EuOs2B2 (Fddd)

The starting structure is that of PrOs2B2 (Fddd), with Pr replaced by Eu.

VASP relaxed the atoms and the lattice in PBE+U, with PBE PAW potentials (B, Eu, Os), a 520 eV cutoff, Gaussian smearing of 0.1 eV, U = 6 eV on Eu f and 6×6×6 k-points along the computed cell's own vectors. The spins are collinear and spin–orbit coupling is left out, so no moment has an orbital part. An atom's moment is the part within a sphere round it, so the atoms' moments needn't add up to the cell's. In a test, a search of spin orders like the one below ended with antiparallel spins for three in four known antiferromagnets, and with parallel ones for seven in eight ferromagnets.

Computing times, on virtual CPUs of a shared Intel Xeon server
Method | k-points | Work | Runs | Total CPU time
PBE+U (VASP) | 6×6×6 | 1 cell of 10 atoms, relaxed | 6 | 26 h
A total includes any relaxation, mostly from another method's geometry, and further runs for band edges, spin states, other properties or references, whose cells and meshes can differ.

The PBE+U formation energy is against the pure elements, each relaxed by the same method, and has no fitted corrections. In a test on known compounds, such values lay typically 0.05 eV per atom from measured enthalpies, and over 0.18 in one case of ten. It doesn't show whether the crystal is stable against other compounds.

The crystal is orthorhombic (Fddd). Its 10-atom cell in extended XYZ format, in Å:
10
Lattice="0 4.6372 5.0604 3.2848 0 5.0604 3.2848 4.6372 0" pbc="T T T"
B 3.285 6.324 5.06
B 3.285 2.95 5.06
B 4.927 8.643 7.591
B 4.927 5.269 7.591
Eu 0 0 0
Eu 1.642 2.319 2.53
Os 4.927 6.956 6.224
Os 3.285 4.637 6.427
Os 3.285 4.637 3.693
Os 4.927 6.956 8.957

Spin moments in μB, in the same order of atoms:
PBE+U: 0.00 0.00 0.00 0.00 6.64 6.64 −0.15 −0.15 −0.15 −0.15

Property | Method and value
Net spin moment of the 10-atom cell | PBE+U gives 13.34 μB
Formation energy | PBE+U gives −0.208 eV/atom
Volume | PBE+U gives 15.42 Å³ per atom

In PBE+U the state given has parallel spins, and no gap or one of under 0.1 eV. Its spins started with sizes of 7 μB on Eu. The crystal was first relaxed from a start with parallel spins, and two other patterns of signs were then tried at that geometry. The first state is the one given. The nearest other had antiparallel spins that cancel, and lay 9 meV per atom of Eu above it. So small a difference leaves the true order open. The relaxation kept the symmetry of the atoms and their starting spins. Any distortions of under 0.02 Å were then averaged out.